Computed properties of MgAgZn2 (Cmmm)

The starting structure is a calculated one from the Alexandria database (agm003167914).

Our DFT code relaxed the cell in r2SCAN, with our DFT code's soft PAW datasets, plane waves to 500 eV, Gaussian smearing of 0.1 eV. A copy was also relaxed with PBEsol (our DFT code).

Computing times, on virtual CPUs of a shared AMD EPYC server
Method | k-points | One run
r2SCAN (our DFT code) | 8×8×12 | 42 s on 1 CPU
PBEsol (our DFT code) | 8×8×12 | 27 s on 1 CPU
r2SCAN+D4 (our DFT code) | 8×8×12 | 22 s on 1 CPU
HSE06 (our DFT code) | 7×7×10 | 37 s on 4 CPUs
One run is the wall time to compute the 4-atom cell from scratch, at fixed geometry with those k-points, plus any analysis of its bands, orbitals and charges, which differs between methods.

The plasma energy is the unscreened one, from the bands' slopes on the Fermi surface, which was sampled on a fine grid of its own, and not on the k-mesh. It is not the plasmon's energy, which is shifted by transitions between bands. Among metals that have been measured, Drude fits to optical data mostly come within 10% of such values for simple and noble metals. They are up to about 40% lower for transition metals and their compounds, and lower still for strongly correlated ones. The mean over directions is a root mean square. The product ρλ of resistivity and mean free path follows from the Fermi surface alone, which was sampled on a fine grid of its own, and not on the k-mesh. It assumes one mean free path λ for all electrons, and gives neither ρ nor λ by itself. The smaller it is, the less resistivity a thin film's or wire's surfaces add. As a guide to real films it is rough: among metals that have been measured, fits to resistivity against thickness match it for some, and are larger for most, at times tenfold. The mean over directions is a harmonic one.

data_MgAgZn2
_symmetry_space_group_name_H-M 'Cmmm'
_symmetry_Int_Tables_number 65
_cell_length_a 5.669
_cell_length_b 7.645
_cell_length_c 3.02
_cell_angle_alpha 90
_cell_angle_beta 90
_cell_angle_gamma 90
loop_
_atom_site_label
_atom_site_fract_x
_atom_site_fract_y
_atom_site_fract_z
Mg1 0 0 0
Zn1 0.25 0.25 0.5
Ag1 0 0.5 0

Method | Formation energy (eV/atom) | Volume per atom (Å³) | Drude plasma energy (mean over directions), in eV | Resistivity times mean free path, ρλ (mean over directions), in 10⁻¹⁶ Ω m²
r2SCAN | −0.019 | 16.36 | 8.52 | 8.74
PBEsol | −0.039 | 16.06 | 8.44 | 8.52

It has no band gap in r2SCAN. It has none in HSE06 either. BEEF-vdW in the program VASP disagrees on the volume per atom, giving 17.65 Å³.

At 0 K, PBEsol finds an imaginary vibration in a supercell of 144 atoms, which may only come from too few k-points.